Relaxed structures: GeTe

One point defect at a time was put into GeTe: Ge vacancy; Te-on-Ge antisite; Te vacancy. The perfect cell has 32 atoms. Its lattice was held, and the atoms relaxed.

A neutral Ge vacancy in GeTe (Fm-3m), 32-atom cell, relaxed in PBEsol (VASP):
{"group": "Im-3m", "cell": {"a": 11.807}, "sites": [["Ge", "6b", 0, 0, 0.5], ["Ge", "24h", 0, 0.2477, 0.2477], ["Te", "8c", 0.25, 0.25, 0.25], ["Te", "12d", 0, 0.25, 0.5], ["Te", "12e", 0, 0, 0.2504]]}

A neutral Te-on-Ge antisite in GeTe (Fm-3m), 32-atom cell, relaxed in PBEsol (VASP):
{"group": "Im-3m", "cell": {"a": 11.807}, "sites": [["Ge", "6b", 0, 0, 0.5], ["Ge", "24h", 0, 0.2509, 0.2509], ["Te", "2a", 0, 0, 0], ["Te", "8c", 0.25, 0.25, 0.25], ["Te", "12d", 0, 0.25, 0.5], ["Te", "12e", 0, 0, 0.2591]]}

A neutral Te vacancy in GeTe (Fm-3m), 32-atom cell, relaxed in PBEsol (VASP):
{"group": "Im-3m", "cell": {"a": 11.807}, "sites": [["Ge", "8c", 0.25, 0.25, 0.25], ["Ge", "12d", 0, 0.25, 0.5], ["Ge", "12e", 0, 0, 0.2462], ["Te", "6b", 0, 0, 0.5], ["Te", "24h", 0, 0.2501, 0.2501]]}

A neutral Te vacancy in GeTe (Fm-3m), 32-atom cell, relaxed in WC (GPAW):
{"group": "Im-3m", "cell": {"a": 11.801}, "sites": [["Ge", "8c", 0.25, 0.25, 0.25], ["Ge", "12d", 0, 0.25, 0.5], ["Ge", "12e", 0, 0, 0.246], ["Te", "6b", 0, 0, 0.5], ["Te", "24h", 0, 0.2501, 0.2501]]}

A neutral Te vacancy in GeTe (Fm-3m), 32-atom cell, relaxed in r2SCAN (VASP):
{"group": "Im-3m", "cell": {"a": 11.941}, "sites": [["Ge", "8c", 0.25, 0.25, 0.25], ["Ge", "12d", 0, 0.25, 0.5], ["Ge", "12e", 0, 0, 0.2479], ["Te", "6b", 0, 0, 0.5], ["Te", "24h", 0, 0.25, 0.25]]}
